Crystal record: FeCo4Pt6Cu (Pmm2)

This crystal was built from FeCo4Pt6Ni (Pmm2; itself made from CoPt by substitution) by replacing Ni by Cu.

How was it computed?
Our DFT code relaxed the cell in PBEsol, with our DFT code's soft PAW datasets, plane waves to 420 eV, Gaussian smearing of 0.1 eV. That geometry also served for the hybrid HSEsol (our DFT code). A copy was also relaxed with the machine-learned potential SevenNet-l3i5.

Computing times, on virtual CPUs of a shared AMD EPYC server
Method | k-points | One run
PBEsol (our DFT code) | 11×6×3 | 3.4 min on 1 CPU
r2SCAN (VASP) | 11×6×3 | not given
HSEsol (our DFT code) | 10×6×3 | 2.7 min on 16 CPUs
HSE06 (our DFT code) | 10×6×3 | 5.5 min on 16 CPUs
SevenNet-l3i5 | n/a | under 1 s on 1 CPU
One run is the wall time to compute the 12-atom cell from scratch, at fixed geometry with those k-points, plus any analysis of its bands, orbitals and charges, which differs between methods.

HSEsol tends to make a metal's bands too wide and its moments too large, so a GGA is often nearer to measurement. HSEsol is HSE06's screened hybrid on PBEsol in place of PBE. The density of states is a broadened average over interpolated bands, and can be 20% or more from the value at the Fermi level itself. Bulk FeCo4Pt6Cu was computed with parallel spins. At its relaxed geometry under PBEsol, the lower of two antiparallel starts ends within 15 meV per magnetic atom, so the true order is left open.

What does the calculation predict?
Formation energy (eV/atom): PBEsol gives −0.098, SevenNet-l3i5 gives −0.115
Spin moment per atom (μB): PBEsol gives 1.05, HSEsol gives 1.17
Volume per atom (Å³): PBEsol gives 13.10, SevenNet-l3i5 gives 13.48
Density of states within 0.4 eV of E_F (states/eV per atom): PBEsol gives 1.06, HSEsol gives 0.36

It has no band gap in PBEsol, and the states at the Fermi level are mainly Co d and Pt d. It has none in HSEsol either.

What is known of its stability?
At 0 K, SevenNet-l3i5 finds it unstable, with imaginary vibration at the zone centre (down to 27i cm⁻¹).

Where are the atoms?
The crystal is orthorhombic (Pmm2). Its primitive cell in fractional coordinates:
a, b, c = 2.676, 5.364, 10.952 Å; α, β, γ = 90°, 90°, 90°
Fe 0 0.5 0.0003
Co 0 0 0.0009
Co 0 0 0.3346
Co 0 0 0.6644
Co 0 0.5 0.6659
Cu 0 0.5 0.3337
Pt 0.5 0.2475 0.1658
Pt 0.5 0.2483 0.5018
Pt 0.5 0.2487 0.8325
Pt 0.5 0.7525 0.1658
Pt 0.5 0.7517 0.5018
Pt 0.5 0.7513 0.8325